Monoclinic Ta2Mo2Se7Te from first principles

This crystal was built from W2Mo2Se7Te (Pm; itself made from MoSe2 by substitution) by replacing W by Ta.

Structure relaxed by PBE+D3(BJ) in the program VASP.

Computing times, on virtual CPUs of a shared server
Method | k-points | One run
PBE+D3(BJ) (VASP) | 6×10×3 | 3.1 min on 4 CPUs
r2SCAN+rVV10 (VASP) | 6×10×3 | 4.3 min on 8 CPUs
HSE06 (VASP) | 3×5×2 | 11 min on 12 CPUs
One run is the wall time to compute the 12-atom cell from scratch, at fixed geometry with those k-points, plus any analysis of its bands, orbitals and charges, which differs between methods.

The density of states is a broadened average over interpolated bands, and can be 20% or more from the value at the Fermi level itself.

data_Ta2Mo2Se7Te
_symmetry_space_group_name_H-M 'Pm'
_symmetry_Int_Tables_number 6
_cell_length_a 5.854
_cell_length_b 3.339
_cell_length_c 12.951
_cell_angle_alpha 90
_cell_angle_beta 90.13
_cell_angle_gamma 90
loop_
_atom_site_label
_atom_site_fract_x
_atom_site_fract_y
_atom_site_fract_z
Se1 0.6671 0.5 0.873
Se2 0.8369 0 0.3881
Se3 0.6636 0.5 0.6182
Se4 0.8361 0 0.1286
Se5 0.1637 0 0.8724
Se6 0.3326 0.5 0.3909
Se7 0.1647 0 0.6186
Mo1 0.8317 0 0.7451
Mo2 0.3328 0.5 0.7459
Te1 0.3371 0.5 0.1017
Ta1 0.6609 0.5 0.2579
Ta2 0.1728 0 0.2597

Formation energy (eV/atom): PBE+D3(BJ) gives −0.656
Volume per atom (Å³): PBE+D3(BJ) gives 21.10
Density of states within 0.4 eV of E_F (states/eV per atom): PBE+D3(BJ) gives 0.37

It has no band gap in PBE+D3(BJ).